Relaxed structures: LaLiIn5

In LaLiIn5, a fraction x of the La atoms was replaced by Pr. Every composition used one cell of 14 atoms with 2 of these sites, and the atoms and the lattice relaxed.

LaLiIn5 (P4/mmm), relaxed in PBEsol (VASP):
{"group": "P4/mmm", "cell": {"a": 4.755, "c": 7.59}, "sites": [["In", "1c", 0.5, 0.5, 0], ["In", "4i", 0, 0.5, 0.3025], ["La", "1a", 0, 0, 0], ["Li", "1b", 0, 0, 0.5]]}

PrLiIn5 (P4/mmm), spin-polarized, relaxed in PBEsol (VASP):
{"group": "P4/mmm", "cell": {"a": 4.713, "c": 7.474}, "sites": [["In", "1c", 0.5, 0.5, 0], ["In", "4i", 0, 0.5, 0.2985], ["Li", "1b", 0, 0, 0.5], ["Pr", "1a", 0, 0, 0]]}

PrLiIn5 (P4/mmm), spin-polarized, relaxed in r2SCAN (our DFT code):
{"group": "P4/mmm", "cell": {"a": 4.793, "c": 7.559}, "sites": [["In", "1c", 0.5, 0.5, 0], ["In", "4i", 0, 0.5, 0.3007], ["Li", "1b", 0, 0, 0.5], ["Pr", "1a", 0, 0, 0]]}
